Relaxed structures: Mo6IrAu

Biaxial strain was applied to Mo6IrAu in the (110) plane. Positive strain is tensile. The atoms and the rest of the lattice relaxed, so that the only stress is the imposed one.

Mo6IrAu (Pm-3), +1% biaxial strain in the (110) plane, relaxed in PBE (doubtful: the k-mesh, or the interpolation on it, may be too coarse):
{"group": "P2/m", "cell": {"a": 5.016, "b": 5.072, "c": 5.019, "beta": 91.25}, "sites": [["Au", "1a", 0, 0, 0], ["Ir", "1h", 0.5, 0.5, 0.5], ["Mo", "2j", 0.5, 0.2569, 0], ["Mo", "2m", 0.2564, 0, 0.5063], ["Mo", "2n", 0.0013, 0.5, 0.7447]]}

Mo6IrAu (Pm-3), +2% biaxial strain in the (110) plane, relaxed in PBE (doubtful: the k-mesh, or the interpolation on it, may be too coarse):
{"group": "P2/m", "cell": {"a": 5.014, "b": 5.123, "c": 5.022, "beta": 92.42}, "sites": [["Au", "1a", 0, 0, 0], ["Ir", "1h", 0.5, 0.5, 0.5], ["Mo", "2j", 0.5, 0.2578, 0], ["Mo", "2m", 0.2569, 0, 0.5106], ["Mo", "2n", 0.0024, 0.5, 0.7453]]}

Mo6IrAu (Pm-3), +3% biaxial strain in the (110) plane, relaxed in PBE (doubtful: the k-mesh, or the interpolation on it, may be too coarse):
{"group": "P2/m", "cell": {"a": 5.014, "b": 5.173, "c": 5.026, "beta": 93.55}, "sites": [["Au", "1a", 0, 0, 0], ["Ir", "1h", 0.5, 0.5, 0.5], ["Mo", "2j", 0.5, 0.2589, 0], ["Mo", "2m", 0.2574, 0, 0.5142], ["Mo", "2n", 0.0033, 0.5, 0.7457]]}

Mo6IrAu (Pm-3), +3% biaxial strain in the (110) plane, other dimensions held, relaxed in PBE (doubtful: the k-mesh, or the interpolation on it, may be too coarse):
{"group": "P2/m", "cell": {"a": 5.098, "b": 5.173, "c": 5.098, "beta": 91.69}, "sites": [["Au", "1a", 0, 0, 0], ["Ir", "1h", 0.5, 0.5, 0.5], ["Mo", "2k", 0, 0.2601, 0.5], ["Mo", "2m", 0.4916, 0, 0.7407], ["Mo", "2n", 0.2577, 0.5, 0.9977]]}
